SrPd3CuAg (P63/mmc)

SrPd3CuAg was built from SrPd3Au2 (P6/mmm) by replacing Au by Cu, then replacing 50% of the Cu by Ag in an ordered pattern.

We optimised the atoms and lattice with plane-wave r2SCAN in VASP, keeping the symmetry. We then ran the hybrid HSE06 (VASP) on the result. For comparison we relaxed it with PBEsol (VASP) and the machine-learned potential MACE-MPA-0.

Computing times, on virtual CPUs of a shared Intel Xeon server
Method | k-points | One run
r2SCAN (VASP) | 7×7×4 | not given
r2SCAN (GPAW) | 7×7×4 | 4.8 min on 8 CPUs
PBEsol (VASP) | 7×7×4 | not given
revTPSS (VASP) | 7×7×4 | not given
HSE06 (VASP) | 6×6×4 | not given
MACE-MPA-0 | n/a | under 1 s on 1 CPU
One run is the wall time to compute the 12-atom cell from scratch, at fixed geometry with those k-points, plus any analysis of its bands, orbitals and charges, which differs between methods. HSE06 (VASP) takes its exact exchange from every second k-point along each axis.

HSE06 tends to make a metal's bands too wide and its moments too large, so a GGA is often nearer to measurement. The density of states is a broadened average over interpolated bands, and can be 20% or more from the value at the Fermi level itself.

Property | r2SCAN | HSE06 | PBEsol | MACE-MPA-0
Formation energy (eV/atom) | −0.354 | n/a | −0.308 | −0.343
Volume per atom (Å³) | 18.68 | n/a | 18.12 | 19.27
Bulk modulus (GPa) | n/a | n/a | n/a | 86
Density of states within 0.4 eV of E_F (states/eV per atom) | 0.39 | 0.24 | 0.44 | n/a

It has no band gap in r2SCAN, and the states at the Fermi level are mainly Pd d. It has none in HSE06 either.

At 0 K, MACE-MPA-0 finds a vibration that is very soft or unstable. Its r2SCAN energy of mixing from SrPd3Cu2 and SrPd3Ag2 in the P6/mmm structure is +29 meV/atom.

data_SrPd3CuAg
_symmetry_space_group_name_H-M 'P63/mmc'
_symmetry_Int_Tables_number 194
_cell_length_a 5.493
_cell_length_b 5.493
_cell_length_c 8.578
_cell_angle_alpha 90
_cell_angle_beta 90
_cell_angle_gamma 120
loop_
_atom_site_label
_atom_site_fract_x
_atom_site_fract_y
_atom_site_fract_z
Sr1 0 0 0.25
Pd1 0 0.5 0
Ag1 0.6667 0.3333 0.25
Cu1 0.3333 0.6667 0.25